Relaxed structures: TiMo3S6Te2

In TiMo3S6Te2, every Mo atom was replaced by W, Re or Pt. Each began in the structure of TiMo3S6Te2, and the atoms and the lattice relaxed within its symmetry.

TiMo3S6Te2 (P3m1), relaxed in BEEF-vdW (VASP):
{"group": "P3m1", "cell": {"a": 3.324, "c": 26.989}, "sites": [["Mo", "1b", "1/3", "2/3", 0.3914], ["Mo", "1c", "2/3", "1/3", 0.1086], ["Mo", "1c", "2/3", "1/3", 0.6302], ["S", "1b", "1/3", "2/3", 0.0533], ["S", "1b", "1/3", "2/3", 0.5737], ["S", "1b", "1/3", "2/3", 0.6867], ["S", "1c", "2/3", "1/3", 0.4467], ["S", "1c", "2/3", "1/3", 0.8138], ["S", "1c", "2/3", "1/3", 0.9258], ["Te", "1b", "1/3", "2/3", 0.1801], ["Te", "1c", "2/3", "1/3", 0.3198], ["Ti", "1b", "1/3", "2/3", 0.8698]]}

TiW3S6Te2 (P3m1), relaxed in rVV10 (our DFT code) (doubtful: two programs disagree under rVV10):
{"group": "P3m1", "cell": {"a": 3.342, "c": 25.684}, "sites": [["S", "1b", "1/3", "2/3", 0.045], ["S", "1b", "1/3", "2/3", 0.572], ["S", "1b", "1/3", "2/3", 0.692], ["S", "1c", "2/3", "1/3", 0.454], ["S", "1c", "2/3", "1/3", 0.8099], ["S", "1c", "2/3", "1/3", 0.9281], ["Te", "1b", "1/3", "2/3", 0.1799], ["Te", "1c", "2/3", "1/3", 0.3191], ["Ti", "1b", "1/3", "2/3", 0.869], ["W", "1b", "1/3", "2/3", 0.3952], ["W", "1c", "2/3", "1/3", 0.1038], ["W", "1c", "2/3", "1/3", 0.632]]}

TiW3S6Te2 (P3m1), relaxed in BEEF-vdW (VASP):
{"group": "P3m1", "cell": {"a": 3.321, "c": 27.077}, "sites": [["S", "1b", "1/3", "2/3", 0.0535], ["S", "1b", "1/3", "2/3", 0.5735], ["S", "1b", "1/3", "2/3", 0.6866], ["S", "1c", "2/3", "1/3", 0.4466], ["S", "1c", "2/3", "1/3", 0.8139], ["S", "1c", "2/3", "1/3", 0.9257], ["Te", "1b", "1/3", "2/3", 0.1806], ["Te", "1c", "2/3", "1/3", 0.3195], ["Ti", "1b", "1/3", "2/3", 0.8699], ["W", "1b", "1/3", "2/3", 0.3911], ["W", "1c", "2/3", "1/3", 0.109], ["W", "1c", "2/3", "1/3", 0.6301]]}

TiW3S6Te2 (P3m1), relaxed in HSE06+D3(BJ) (our DFT code):
{"group": "P3m1", "cell": {"a": 3.236, "c": 24.53}, "sites": [["S", "1b", "1/3", "2/3", 0.0465], ["S", "1b", "1/3", "2/3", 0.5683], ["S", "1b", "1/3", "2/3", 0.6924], ["S", "1c", "2/3", "1/3", 0.4531], ["S", "1c", "2/3", "1/3", 0.809], ["S", "1c", "2/3", "1/3", 0.931], ["Te", "1b", "1/3", "2/3", 0.1855], ["Te", "1c", "2/3", "1/3", 0.3141], ["Ti", "1b", "1/3", "2/3", 0.87], ["W", "1b", "1/3", "2/3", 0.3922], ["W", "1c", "2/3", "1/3", 0.1074], ["W", "1c", "2/3", "1/3", 0.6303]]}

TiRe3S6Te2 (P3m1), spin-polarized, unstable to distortion according to a learned potential, relaxed in rVV10 (our DFT code):
{"group": "P3m1", "cell": {"a": 3.339, "c": 25.403}, "sites": [["Re", "1b", "1/3", "2/3", 0.4008], ["Re", "1c", "2/3", "1/3", 0.0998], ["Re", "1c", "2/3", "1/3", 0.6333], ["S", "1b", "1/3", "2/3", 0.0436], ["S", "1b", "1/3", "2/3", 0.5756], ["S", "1b", "1/3", "2/3", 0.6914], ["S", "1c", "2/3", "1/3", 0.4566], ["S", "1c", "2/3", "1/3", 0.8065], ["S", "1c", "2/3", "1/3", 0.926], ["Te", "1b", "1/3", "2/3", 0.1803], ["Te", "1c", "2/3", "1/3", 0.3196], ["Ti", "1b", "1/3", "2/3", 0.8665]]}

TiRe3S6Te2 (P3m1), spin-polarized, unstable to distortion according to a learned potential, relaxed in BEEF-vdW (VASP):
{"group": "P3m1", "cell": {"a": 3.319, "c": 26.519}, "sites": [["Re", "1b", "1/3", "2/3", 0.3955], ["Re", "1c", "2/3", "1/3", 0.1044], ["Re", "1c", "2/3", "1/3", 0.6331], ["S", "1b", "1/3", "2/3", 0.051], ["S", "1b", "1/3", "2/3", 0.5783], ["S", "1b", "1/3", "2/3", 0.6881], ["S", "1c", "2/3", "1/3", 0.4487], ["S", "1c", "2/3", "1/3", 0.8101], ["S", "1c", "2/3", "1/3", 0.9241], ["Te", "1b", "1/3", "2/3", 0.1808], ["Te", "1c", "2/3", "1/3", 0.3186], ["Ti", "1b", "1/3", "2/3", 0.8673]]}

TiRe3S6Te2 (P3m1), spin-polarized, unstable to distortion according to a learned potential, relaxed in HSE06+D3(BJ) (our DFT code) (doubtful):
{"group": "P3m1", "cell": {"a": 3.21, "c": 24.584}, "sites": [["Re", "1b", "1/3", "2/3", 0.4008], ["Re", "1c", "2/3", "1/3", 0.1005], ["Re", "1c", "2/3", "1/3", 0.633], ["S", "1b", "1/3", "2/3", 0.0424], ["S", "1b", "1/3", "2/3", 0.5734], ["S", "1b", "1/3", "2/3", 0.6929], ["S", "1c", "2/3", "1/3", 0.4586], ["S", "1c", "2/3", "1/3", 0.8048], ["S", "1c", "2/3", "1/3", 0.9269], ["Te", "1b", "1/3", "2/3", 0.1828], ["Te", "1c", "2/3", "1/3", 0.3178], ["Ti", "1b", "1/3", "2/3", 0.8662]]}

TiPt3S6Te2 (P3m1), spin-polarized, unstable to distortion according to a learned potential, relaxed in rVV10 (our DFT code):
{"group": "P3m1", "cell": {"a": 3.519, "c": 23.919}, "sites": [["Pt", "1b", "1/3", "2/3", 0.4076], ["Pt", "1c", "2/3", "1/3", 0.095], ["Pt", "1c", "2/3", "1/3", 0.6323], ["S", "1b", "1/3", "2/3", 0.0406], ["S", "1b", "1/3", "2/3", 0.5703], ["S", "1b", "1/3", "2/3", 0.6897], ["S", "1c", "2/3", "1/3", 0.464], ["S", "1c", "2/3", "1/3", 0.8041], ["S", "1c", "2/3", "1/3", 0.9265], ["Te", "1b", "1/3", "2/3", 0.1795], ["Te", "1c", "2/3", "1/3", 0.3249], ["Ti", "1b", "1/3", "2/3", 0.8654]]}

TiPt3S6Te2 (P3m1), spin-polarized, unstable to distortion according to a learned potential, relaxed in BEEF-vdW (VASP):
{"group": "P3m1", "cell": {"a": 3.506, "c": 24.85}, "sites": [["Pt", "1b", "1/3", "2/3", 0.4054], ["Pt", "1c", "2/3", "1/3", 0.0982], ["Pt", "1c", "2/3", "1/3", 0.624], ["S", "1b", "1/3", "2/3", 0.0461], ["S", "1b", "1/3", "2/3", 0.5682], ["S", "1b", "1/3", "2/3", 0.6809], ["S", "1c", "2/3", "1/3", 0.4595], ["S", "1c", "2/3", "1/3", 0.8121], ["S", "1c", "2/3", "1/3", 0.9298], ["Te", "1b", "1/3", "2/3", 0.1778], ["Te", "1c", "2/3", "1/3", 0.3277], ["Ti", "1b", "1/3", "2/3", 0.8704]]}

TiPt3S6Te2 (P3m1), spin-polarized, unstable to distortion according to a learned potential, relaxed in HSE06+D3(BJ) (our DFT code):
{"group": "P3m1", "cell": {"a": 3.417, "c": 22.543}, "sites": [["Pt", "1b", "1/3", "2/3", 0.4032], ["Pt", "1c", "2/3", "1/3", 0.1022], ["Pt", "1c", "2/3", "1/3", 0.6294], ["S", "1b", "1/3", "2/3", 0.0447], ["S", "1b", "1/3", "2/3", 0.5645], ["S", "1b", "1/3", "2/3", 0.6864], ["S", "1c", "2/3", "1/3", 0.4634], ["S", "1c", "2/3", "1/3", 0.8024], ["S", "1c", "2/3", "1/3", 0.9303], ["Te", "1b", "1/3", "2/3", 0.1858], ["Te", "1c", "2/3", "1/3", 0.3212], ["Ti", "1b", "1/3", "2/3", 0.8664]]}
